Orthorhombic NbTiMo2 from first principles

This crystal was derived from NbWMo2 (Cmmm; itself made from W by substitution) by replacing W by Ti.

How was it computed?
The geometry is from PBEsol (420 eV cutoff) under symmetry constraints. Values from the machine-learned potential PET-OMat-S follow a separate relaxation.

Computing times, on virtual CPUs of a shared Intel Xeon (Granite Rapids) server
Method | k-points | One run
PBEsol | 16×16×5 | 74 s on 1 CPU
r2SCAN | 16×16×5 | 70 s on 1 CPU
PET-OMat-S | n/a | under 1 s on 1 CPU
One run is the wall time to compute the 4-atom cell from scratch, at fixed geometry with those k-points, plus any analysis of its bands, orbitals and charges, which differs between methods.

The plasma energy is the unscreened one, from the bands' slopes on the Fermi surface, which was sampled on a fine grid of its own, and not on the k-mesh. It is not the plasmon's energy, which is shifted by transitions between bands. Among metals that have been measured, Drude fits to optical data mostly come within 10% of such values for simple and noble metals. They are up to about 40% lower for transition metals and their compounds, and lower still for strongly correlated ones. The mean over directions is a root mean square. The resistivity is only the part that phonons cause in a perfect, ordered crystal, by the Boltzmann equation with harmonic phonons and no thermal expansion. In tests, half of 39 compounds measured 1.2 to 2 times PBEsol's, in part from their defects. A third measured more, carbides often several times as much, and a few somewhat less. The mean over directions is the inverse of the mean conductivity, and is near a polycrystal's value.

Where are the atoms?
The crystal is orthorhombic (Cmmm). Its primitive cell in POSCAR format:
NbTiMo2
1.0
1.5891 -2.2763 0
1.5891 2.2763 0
0 0 8.762
Nb Mo Ti
1 2 1
Direct
0.5 0.5 0
0 0 0.7449
0 0 0.2551
0.5 0.5 0.5

What is known of its stability?
At 0 K, PBEsol finds no imaginary vibration in a supercell of 128 atoms.

What does the calculation predict?
Property | Method and value
Formation energy (eV/atom) | PBEsol gives −0.082, PET-OMat-S gives −0.057
Volume per atom (Å³) | PBEsol gives 15.85, PET-OMat-S gives 16.46
Resistivity from phonons at 300 K (mean over directions), in μΩ cm | PBEsol gives 15.6
Drude plasma energy (mean over directions), in eV | PBEsol gives 6.72

It has no band gap in PBEsol, and the states at the Fermi level are mainly Ti d and Mo d.